Relaxed structures: Ti12AgZn3

In Ti12AgZn3, one Zn atom in 6 (site 2 of 2) was replaced by Cu, Sn or Au. All runs used one cell of 32 atoms, in which the atoms and the lattice relaxed.

Ti12AgZn3 (P4/mmm), relaxed in r2SCAN:
{"group": "P4/mmm", "cell": {"a": 4.015, "c": 16.134}, "sites": [["Ag", "1c", 0.5, 0.5, 0], ["Ti", "1a", 0, 0, 0], ["Ti", "1b", 0, 0, 0.5], ["Ti", "2g", 0, 0, 0.2522], ["Ti", "4i", 0, 0.5, 0.1299], ["Ti", "4i", 0, 0.5, 0.3764], ["Zn", "1d", 0.5, 0.5, 0.5], ["Zn", "2h", 0.5, 0.5, 0.2523]]}

Ti12AgZn3 (P4/mmm), relaxed in PBEsol:
{"group": "P4/mmm", "cell": {"a": 3.974, "c": 15.975}, "sites": [["Ag", "1c", 0.5, 0.5, 0], ["Ti", "1a", 0, 0, 0], ["Ti", "1b", 0, 0, 0.5], ["Ti", "2g", 0, 0, 0.2525], ["Ti", "4i", 0, 0.5, 0.1301], ["Ti", "4i", 0, 0.5, 0.3765], ["Zn", "1d", 0.5, 0.5, 0.5], ["Zn", "2h", 0.5, 0.5, 0.2525]]}

Ti12AgZn3 (P4/mmm), relaxed in HSE06:
{"group": "P4/mmm", "cell": {"a": 4.025, "c": 16.167}, "sites": [["Ag", "1c", 0.5, 0.5, 0], ["Ti", "1a", 0, 0, 0], ["Ti", "1b", 0, 0, 0.5], ["Ti", "2g", 0, 0, 0.2504], ["Ti", "4i", 0, 0.5, 0.1294], ["Ti", "4i", 0, 0.5, 0.3764], ["Zn", "1d", 0.5, 0.5, 0.5], ["Zn", "2h", 0.5, 0.5, 0.2517]]}

Cu substituting for Zn (site 2 of 2) in Ti12AgZn3 (P4/mmm), 1 in 6, relaxed in r2SCAN:
{"group": "I4mm", "cell": {"a": 5.673, "c": 32.202}, "sites": [["Ag", "2a", 0, 0, 0.0003], ["Ag", "2a", 0, 0, 0.5005], ["Cu", "2a", 0, 0, 0.126], ["Ti", "4b", 0, 0.5, 0.0004], ["Ti", "4b", 0, 0.5, 0.1262], ["Ti", "4b", 0, 0.5, 0.2496], ["Ti", "4b", 0, 0.5, 0.3739], ["Ti", "8c", 0.2494, 0.2494, 0.1877], ["Ti", "8c", 0.2495, 0.2495, 0.0655], ["Ti", "8c", 0.2497, 0.2497, 0.4352], ["Ti", "8c", 0.2499, 0.2499, 0.8117], ["Zn", "2a", 0, 0, 0.2497], ["Zn", "2a", 0, 0, 0.3739], ["Zn", "2a", 0, 0, 0.6261], ["Zn", "2a", 0, 0, 0.7495], ["Zn", "2a", 0, 0, 0.8739]]}

Cu substituting for Zn (site 2 of 2) in Ti12AgZn3 (P4/mmm), 1 in 6, relaxed in PBEsol:
{"group": "I4mm", "cell": {"a": 5.615, "c": 31.889}, "sites": [["Ag", "2a", 0, 0, 0.0003], ["Ag", "2a", 0, 0, 0.5005], ["Cu", "2a", 0, 0, 0.1261], ["Ti", "4b", 0, 0.5, 0.0005], ["Ti", "4b", 0, 0.5, 0.1263], ["Ti", "4b", 0, 0.5, 0.2495], ["Ti", "4b", 0, 0.5, 0.3737], ["Ti", "8c", 0.2492, 0.2492, 0.1877], ["Ti", "8c", 0.2494, 0.2494, 0.0655], ["Ti", "8c", 0.2496, 0.2496, 0.4351], ["Ti", "8c", 0.2499, 0.2499, 0.8116], ["Zn", "2a", 0, 0, 0.2497], ["Zn", "2a", 0, 0, 0.3737], ["Zn", "2a", 0, 0, 0.6263], ["Zn", "2a", 0, 0, 0.7495], ["Zn", "2a", 0, 0, 0.8738]]}

Cu substituting for Zn (site 2 of 2) in Ti12AgZn3 (P4/mmm), 1 in 6, relaxed in HSE06:
{"group": "I4mm", "cell": {"a": 5.69, "c": 32.241}, "sites": [["Ag", "2a", 0, 0, 0.0004], ["Ag", "2a", 0, 0, 0.5004], ["Cu", "2a", 0, 0, 0.126], ["Ti", "4b", 0, 0.5, 0.0005], ["Ti", "4b", 0, 0.5, 0.1251], ["Ti", "4b", 0, 0.5, 0.2495], ["Ti", "4b", 0, 0.5, 0.3748], ["Ti", "8c", 0.2496, 0.2496, 0.4355], ["Ti", "8c", 0.2496, 0.2496, 0.6877], ["Ti", "8c", 0.2498, 0.2498, 0.8117], ["Ti", "8c", 0.2499, 0.2499, 0.0651], ["Zn", "2a", 0, 0, 0.2496], ["Zn", "2a", 0, 0, 0.3741], ["Zn", "2a", 0, 0, 0.6259], ["Zn", "2a", 0, 0, 0.7495], ["Zn", "2a", 0, 0, 0.8742]]}

Sn substituting for Zn (site 2 of 2) in Ti12AgZn3 (P4/mmm), 1 in 6, relaxed in r2SCAN:
{"group": "I4mm", "cell": {"a": 5.708, "c": 32.379}, "sites": [["Ag", "2a", 0, 0, 0.4983], ["Ag", "2a", 0, 0, 0.9995], ["Sn", "2a", 0, 0, 0.1262], ["Ti", "4b", 0, 0.5, 0.1262], ["Ti", "4b", 0, 0.5, 0.2512], ["Ti", "4b", 0, 0.5, 0.374], ["Ti", "4b", 0, 0.5, 0.4987], ["Ti", "8c", 0.245, 0.245, 0.5633], ["Ti", "8c", 0.2453, 0.2453, 0.6899], ["Ti", "8c", 0.2494, 0.2494, 0.9346], ["Ti", "8c", 0.2495, 0.2495, 0.3122], ["Zn", "2a", 0, 0, 0.251], ["Zn", "2a", 0, 0, 0.3739], ["Zn", "2a", 0, 0, 0.626], ["Zn", "2a", 0, 0, 0.7515], ["Zn", "2a", 0, 0, 0.8738]]}

Sn substituting for Zn (site 2 of 2) in Ti12AgZn3 (P4/mmm), 1 in 6, relaxed in PBEsol:
{"group": "I4mm", "cell": {"a": 5.651, "c": 32.05}, "sites": [["Ag", "2a", 0, 0, 0.4983], ["Ag", "2a", 0, 0, 0.9996], ["Sn", "2a", 0, 0, 0.1263], ["Ti", "4b", 0, 0.5, 0.1262], ["Ti", "4b", 0, 0.5, 0.2512], ["Ti", "4b", 0, 0.5, 0.3739], ["Ti", "4b", 0, 0.5, 0.4986], ["Ti", "8c", 0.2453, 0.2453, 0.5633], ["Ti", "8c", 0.2453, 0.2453, 0.6899], ["Ti", "8c", 0.249, 0.249, 0.9345], ["Ti", "8c", 0.2491, 0.2491, 0.3122], ["Zn", "2a", 0, 0, 0.2509], ["Zn", "2a", 0, 0, 0.3739], ["Zn", "2a", 0, 0, 0.6261], ["Zn", "2a", 0, 0, 0.7516], ["Zn", "2a", 0, 0, 0.8736]]}

Sn substituting for Zn (site 2 of 2) in Ti12AgZn3 (P4/mmm), 1 in 6, relaxed in HSE06:
{"group": "I4mm", "cell": {"a": 5.714, "c": 32.477}, "sites": [["Ag", "2a", 0, 0, 0.4984], ["Ag", "2a", 0, 0, 0.9996], ["Sn", "2a", 0, 0, 0.1261], ["Ti", "4b", 0, 0.5, 0.1254], ["Ti", "4b", 0, 0.5, 0.2509], ["Ti", "4b", 0, 0.5, 0.3747], ["Ti", "4b", 0, 0.5, 0.499], ["Ti", "8c", 0.2455, 0.2455, 0.5633], ["Ti", "8c", 0.2458, 0.2458, 0.6895], ["Ti", "8c", 0.2494, 0.2494, 0.935], ["Ti", "8c", 0.25, 0.25, 0.3122], ["Zn", "2a", 0, 0, 0.251], ["Zn", "2a", 0, 0, 0.3741], ["Zn", "2a", 0, 0, 0.6257], ["Zn", "2a", 0, 0, 0.7513], ["Zn", "2a", 0, 0, 0.874]]}

Au substituting for Zn (site 2 of 2) in Ti12AgZn3 (P4/mmm), 1 in 6, relaxed in r2SCAN:
{"group": "I4mm", "cell": {"a": 5.686, "c": 32.349}, "sites": [["Ag", "2a", 0, 0, 0], ["Ag", "2a", 0, 0, 0.4992], ["Au", "2a", 0, 0, 0.1261], ["Ti", "4b", 0, 0.5, 0.1264], ["Ti", "4b", 0, 0.5, 0.2502], ["Ti", "4b", 0, 0.5, 0.3739], ["Ti", "4b", 0, 0.5, 0.4996], ["Ti", "8c", 0.2441, 0.2441, 0.6891], ["Ti", "8c", 0.2447, 0.2447, 0.564], ["Ti", "8c", 0.2494, 0.2494, 0.4348], ["Ti", "8c", 0.2498, 0.2498, 0.3121], ["Zn", "2a", 0, 0, 0.2502], ["Zn", "2a", 0, 0, 0.3738], ["Zn", "2a", 0, 0, 0.626], ["Zn", "2a", 0, 0, 0.7508], ["Zn", "2a", 0, 0, 0.8739]]}

Au substituting for Zn (site 2 of 2) in Ti12AgZn3 (P4/mmm), 1 in 6, relaxed in PBEsol:
{"group": "I4mm", "cell": {"a": 5.629, "c": 32.037}, "sites": [["Ag", "2a", 0, 0, 0], ["Ag", "2a", 0, 0, 0.4991], ["Au", "2a", 0, 0, 0.1263], ["Ti", "4b", 0, 0.5, 0.1265], ["Ti", "4b", 0, 0.5, 0.2503], ["Ti", "4b", 0, 0.5, 0.3738], ["Ti", "4b", 0, 0.5, 0.4994], ["Ti", "8c", 0.2444, 0.2444, 0.6893], ["Ti", "8c", 0.2449, 0.2449, 0.564], ["Ti", "8c", 0.2494, 0.2494, 0.3121], ["Ti", "8c", 0.2498, 0.2498, 0.4347], ["Zn", "2a", 0, 0, 0.2502], ["Zn", "2a", 0, 0, 0.3737], ["Zn", "2a", 0, 0, 0.6261], ["Zn", "2a", 0, 0, 0.7509], ["Zn", "2a", 0, 0, 0.8737]]}

Au substituting for Zn (site 2 of 2) in Ti12AgZn3 (P4/mmm), 1 in 6, relaxed in HSE06:
{"group": "I4mm", "cell": {"a": 5.702, "c": 32.354}, "sites": [["Ag", "2a", 0, 0, 0.0001], ["Ag", "2a", 0, 0, 0.4991], ["Au", "2a", 0, 0, 0.1261], ["Ti", "4b", 0, 0.5, 0.0003], ["Ti", "4b", 0, 0.5, 0.1257], ["Ti", "4b", 0, 0.5, 0.2498], ["Ti", "4b", 0, 0.5, 0.3747], ["Ti", "8c", 0.2425, 0.2425, 0.6888], ["Ti", "8c", 0.2438, 0.2438, 0.5638], ["Ti", "8c", 0.2487, 0.2487, 0.4352], ["Ti", "8c", 0.2496, 0.2496, 0.812], ["Zn", "2a", 0, 0, 0.25], ["Zn", "2a", 0, 0, 0.374], ["Zn", "2a", 0, 0, 0.6257], ["Zn", "2a", 0, 0, 0.7505], ["Zn", "2a", 0, 0, 0.8743]]}
